Relaxed structures: CuBr

Biaxial strain was applied to CuBr in the (001) plane. Positive strain is tensile. The atoms and the rest of the lattice relaxed, so that the only stress is the imposed one.

CuBr (F-43m), +1% biaxial strain in the (001) plane, relaxed in PBEsol (VASP):
{"group": "I-4m2", "cell": {"a": 3.992, "c": 5.501}, "sites": [["Br", "2d", 0, 0.5, 0.75], ["Cu", "2b", 0, 0, 0.5]]}

CuBr (F-43m), +2% biaxial strain in the (001) plane, relaxed in PBEsol (VASP):
{"group": "I-4m2", "cell": {"a": 4.031, "c": 5.413}, "sites": [["Br", "2b", 0, 0, 0.5], ["Cu", "2c", 0, 0.5, 0.25]]}

CuBr (F-43m), +3% biaxial strain in the (001) plane, relaxed in PBEsol (VASP):
{"group": "I-4m2", "cell": {"a": 4.071, "c": 5.324}, "sites": [["Br", "2b", 0, 0, 0.5], ["Cu", "2c", 0, 0.5, 0.25]]}

CuBr (F-43m), +3% biaxial strain in the (001) plane, other dimensions held, relaxed in PBEsol (VASP):
{"group": "I-4m2", "cell": {"a": 4.071, "c": 5.589}, "sites": [["Br", "2b", 0, 0, 0.5], ["Cu", "2c", 0, 0.5, 0.25]]}
